Relaxed structures: SnSi3

In SnSi3, one Sn atom in 8 was replaced by Al or In. All runs used one cell of 32 atoms, in which the atoms and the lattice relaxed.

Al substituting for Sn in SnSi3 (R-3m), 1 in 8, relaxed in r2SCAN:
{"group": "R3m", "cell": {"a": 8.033, "c": 39.906}, "sites": [["Al", "3a", 0, 0, 0.7219], ["Si", "3a", 0, 0, 0.0293], ["Si", "3a", 0, 0, 0.2144], ["Si", "3a", 0, 0, 0.4701], ["Si", "3a", 0, 0, 0.5293], ["Si", "3a", 0, 0, 0.7839], ["Si", "3a", 0, 0, 0.9712], ["Si", "9b", 0.0008, 0.5004, 0.7855], ["Si", "9b", 0.0023, 0.5011, 0.47], ["Si", "9b", 0.1668, 0.3336, 0.5473], ["Si", "9b", 0.1669, 0.3338, 0.3053], ["Si", "9b", 0.1669, 0.3338, 0.8626], ["Si", "9b", 0.1751, 0.3502, 0.3633], ["Sn", "3a", 0, 0, 0.2797], ["Sn", "9b", 0.001, 0.5005, 0.2792], ["Sn", "9b", 0.169, 0.338, 0.0535]]}

Al substituting for Sn in SnSi3 (R-3m), 1 in 8, relaxed in PBEsol:
{"group": "R3m", "cell": {"a": 8.007, "c": 39.814}, "sites": [["Al", "3a", 0, 0, 0.7225], ["Si", "3a", 0, 0, 0.0295], ["Si", "3a", 0, 0, 0.2144], ["Si", "3a", 0, 0, 0.47], ["Si", "3a", 0, 0, 0.5293], ["Si", "3a", 0, 0, 0.7843], ["Si", "3a", 0, 0, 0.9713], ["Si", "9b", 0.0007, 0.5003, 0.7855], ["Si", "9b", 0.0019, 0.501, 0.47], ["Si", "9b", 0.1668, 0.3336, 0.5472], ["Si", "9b", 0.167, 0.334, 0.3053], ["Si", "9b", 0.167, 0.3341, 0.8626], ["Si", "9b", 0.1758, 0.3516, 0.3633], ["Sn", "3a", 0, 0, 0.2796], ["Sn", "9b", 0.0009, 0.5005, 0.279], ["Sn", "9b", 0.1694, 0.3388, 0.0536]]}

In substituting for Sn in SnSi3 (R-3m), 1 in 8, relaxed in r2SCAN:
{"group": "R3m", "cell": {"a": 8.06, "c": 40.075}, "sites": [["In", "3a", 0, 0, 0.2775], ["Si", "3a", 0, 0, 0.0289], ["Si", "3a", 0, 0, 0.2136], ["Si", "3a", 0, 0, 0.4706], ["Si", "3a", 0, 0, 0.5297], ["Si", "3a", 0, 0, 0.7856], ["Si", "3a", 0, 0, 0.9708], ["Si", "9b", 0.0003, 0.5001, 0.7859], ["Si", "9b", 0.0013, 0.5006, 0.4705], ["Si", "9b", 0.0048, 0.5024, 0.9713], ["Si", "9b", 0.1668, 0.3337, 0.5477], ["Si", "9b", 0.1671, 0.3341, 0.8627], ["Si", "9b", 0.1672, 0.3345, 0.3622], ["Sn", "3a", 0, 0, 0.721], ["Sn", "9b", 0.0029, 0.5014, 0.2797], ["Sn", "9b", 0.1667, 0.3335, 0.0541]]}

In substituting for Sn in SnSi3 (R-3m), 1 in 8, relaxed in PBEsol:
{"group": "R3m", "cell": {"a": 8.033, "c": 39.969}, "sites": [["In", "3a", 0, 0, 0.7229], ["Si", "3a", 0, 0, 0.0293], ["Si", "3a", 0, 0, 0.2143], ["Si", "3a", 0, 0, 0.4702], ["Si", "3a", 0, 0, 0.5294], ["Si", "3a", 0, 0, 0.7866], ["Si", "3a", 0, 0, 0.9712], ["Si", "9b", 0.0003, 0.5002, 0.7856], ["Si", "9b", 0.0006, 0.5003, 0.4706], ["Si", "9b", 0.001, 0.5005, 0.9711], ["Si", "9b", 0.1668, 0.3337, 0.5473], ["Si", "9b", 0.1674, 0.3347, 0.8629], ["Si", "9b", 0.1698, 0.3396, 0.3621], ["Sn", "3a", 0, 0, 0.2789], ["Sn", "9b", 0.0001, 0.5001, 0.2791], ["Sn", "9b", 0.1684, 0.3368, 0.0537]]}
